Relaxed structures: PbVO3

In PbVO3, the spins of the V atoms were started parallel, alternating in sign from one plane of V to the next, or absent. Indices refer to the conventional cell of the ordered crystal (Pm-3m). The atoms, the lattice and the sizes of the moments relaxed in each state.

PbVO3 (Pm-3m), spins ferromagnetic, unstable to distortion according to a learned potential, relaxed in PBE (VASP):
{"group": "Pm-3m", "cell": {"a": 3.899}, "sites": [["O", "3c", 0, 0.5, 0.5], ["Pb", "1a", 0, 0, 0], ["V", "1b", 0.5, 0.5, 0.5]]}

PbVO3 (started in Pm-3m), spins alternating (001) planes, relaxed in PBE (VASP):
{"group": "P4/mmm", "cell": {"a": 3.884, "c": 3.93}, "sites": [["O", "1c", 0.5, 0.5, 0], ["O", "2e", 0, 0.5, 0.5], ["Pb", "1a", 0, 0, 0], ["V", "1d", 0.5, 0.5, 0.5]]}

PbVO3 (started in Pm-3m), spins alternating (110) planes, relaxed in PBE (VASP):
{"group": "P4/mmm", "cell": {"a": 3.907, "c": 3.883}, "sites": [["O", "1c", 0.5, 0.5, 0], ["O", "2e", 0, 0.5, 0.5], ["Pb", "1a", 0, 0, 0], ["V", "1d", 0.5, 0.5, 0.5]]}

PbVO3 (Pm-3m), spins alternating (111) planes, relaxed in PBE (VASP):
{"group": "Pm-3m", "cell": {"a": 3.897}, "sites": [["O", "3c", 0, 0.5, 0.5], ["Pb", "1a", 0, 0, 0], ["V", "1b", 0.5, 0.5, 0.5]]}

PbVO3 (Pm-3m), no spin, relaxed in PBE (VASP):
{"group": "Pm-3m", "cell": {"a": 3.898}, "sites": [["O", "3c", 0, 0.5, 0.5], ["Pb", "1a", 0, 0, 0], ["V", "1b", 0.5, 0.5, 0.5]]}
